Computed properties of MnFe2Pt2Pd5 (P4/mmm)

This crystal was modelled from MnFe2Pt2Ni5 (P4/mmm; itself made from NiPt by substitution) by replacing Ni by Pd.

How was it computed?
VASP relaxed the cell in r2SCAN, with PBE PAW potentials (Mn_pv, Fe, Pd, Pt), a 500 eV cutoff, Gaussian smearing of 0.1 eV. That geometry also served for BEEF-vdW (VASP). A copy was also relaxed with PBEsol (VASP) and the machine-learned potential MACE-MPA-0.

Computing times, on virtual CPUs of a shared Intel Xeon server
Method | k-points | One run
r2SCAN (VASP) | 12×12×2 | not given
r2SCAN (GPAW) | 12×12×2 | 12 min on 8 CPUs
PBEsol (VASP) | 12×12×2 | not given
BEEF-vdW (VASP) | 12×12×2 | not given
MACE-MPA-0 | n/a | under 1 s on 1 CPU
PBEsol+DMFT (w2dynamics) | 12×12×2 | not given
One run is the wall time to compute the 10-atom cell from scratch, at fixed geometry with those k-points, plus any analysis of its bands, orbitals and charges, which differs between methods. DMFT's k-points and times are for primitive cells, which can have fewer atoms, and one run covers its bands and all the iterations of its loop.

The formation energy's elemental references include antiferromagnetic fcc Mn. BEEF-vdW is a GGA with nonlocal correlation for dispersion forces, fitted with surface chemistry in mind. The density of states is a broadened average over interpolated bands, and can be 20% or more from the value at the Fermi level itself. The spins were started parallel, and another order may lie lower.

What does the calculation predict?
Property | r2SCAN | PBEsol | MACE-MPA-0 | BEEF-vdW
Formation energy (eV/atom) | −0.195 | −0.066 | −0.115 | n/a
Spin moment per atom (μB) | 1.24 | 1.15 | n/a | 1.18
Volume per atom (Å³) | 14.53 | 14.03 | 14.81 | n/a
Bulk modulus (GPa) | n/a | n/a | 182 | n/a
Density of states at E_F (states/eV per atom) | 0.70 | 0.92 | n/a | 0.84

It has no band gap in r2SCAN, and the states at the Fermi level are mainly Pd d, Fe d and Pt d. Dynamical mean-field theory (PBEsol+DMFT in w2dynamics; U = 6.6 eV and J = 0.82 eV on Fe d; U = 6 eV and J = 0.76 eV on Mn d; U = 5.1 eV and J = 0.7 eV on Pd d) describes the paramagnet at 600 K. Such results depend on U and J. The paramagnet is a metal whose carriers scatter off the localised d electrons of Mn, so no mass enhancement is given. It has unscreened d moments of up to 3.9 μB.

What is known of its stability?
At 0 K, MACE-MPA-0 finds no imaginary vibration in a supercell of 40 atoms.

Where are the atoms?
The crystal is tetragonal (P4/mmm). Its primitive cell in fractional coordinates:
a, b, c = 2.749, 2.749, 19.218 Å; α, β, γ = 90°, 90°, 90°
Mn 0 0 0.5
Fe 0 0 0.9042
Fe 0 0 0.0958
Pd 0.5 0.5 0
Pd 0.5 0.5 0.1885
Pd 0.5 0.5 0.4025
Pd 0.5 0.5 0.5975
Pd 0.5 0.5 0.8115
Pt 0 0 0.2957
Pt 0 0 0.7043